Monoclinic Cd6Se3TeS2 from first principles

Cd6Se3TeS2 was built from Cd2SeTe (Pmc21; itself made from CdTe by substitution) by relaxing it anew from a structure of space group R3m, then replacing 66.7% of the Te by S in an ordered pattern.

We optimised the atoms and lattice with plane-wave PBEsol in VASP, keeping the symmetry. We then ran the hybrid HSE06@PBE (GPAW) on the result. For comparison we relaxed it with the machine-learned potential PET-OMAD-S.

Computing times, on virtual CPUs of a shared server
Method | k-points | One run
PBEsol (VASP) | 3×4×4 | not given
HSE06@PBE (GPAW) | 2×2×2 | 1.8 min on 4 CPUs
PET-OMAD-S | n/a | under 1 s on 1 CPU
One run is the wall time to compute the 12-atom cell from scratch, at fixed geometry with those k-points, plus any analysis of its bands, orbitals and charges, which differs between methods.

Spin-orbit coupling is left out of the properties listed below, though the crystal holds Te. The formation energy's elemental references include the S8 molecule.

Method | Band gap (eV) | Formation energy (eV/atom) | Volume per atom (Å³) | Bulk modulus (GPa)
PBEsol | 0.56 | −0.539 | 27.93 | n/a
HSE06@PBE | 1.46 | n/a | n/a | n/a
PET-OMAD-S | n/a | −0.547 | 27.84 | 52

In PBEsol the gap is direct in this ordered cell; the valence edge is mainly Se p and Te p.

At 0 K, PET-OMAD-S finds no imaginary vibration at the zone centre.

The crystal is monoclinic (Cm). Its primitive cell in fractional coordinates:
a, b, c = 7.426, 7.435, 7.427 Å; α, β, γ = 60.03°, 109.38°, 99.54°
Se 0.6262 0.9915 0.8783
Se 0.6251 0.3333 0.2101
Se 0.6262 0.6752 0.5365
Cd 0.003 0.972 0.0266
Cd 0.0011 0.3333 0.312
Cd 0.003 0.6946 0.6653
Cd 0.5172 0.3333 0.8361
Cd 0.4882 0.6649 0.1642
Cd 0.4882 0.0017 0.4958
Te 0.1218 0.3333 0.7092
S 0.125 0.6641 0.0425
S 0.125 0.0026 0.3733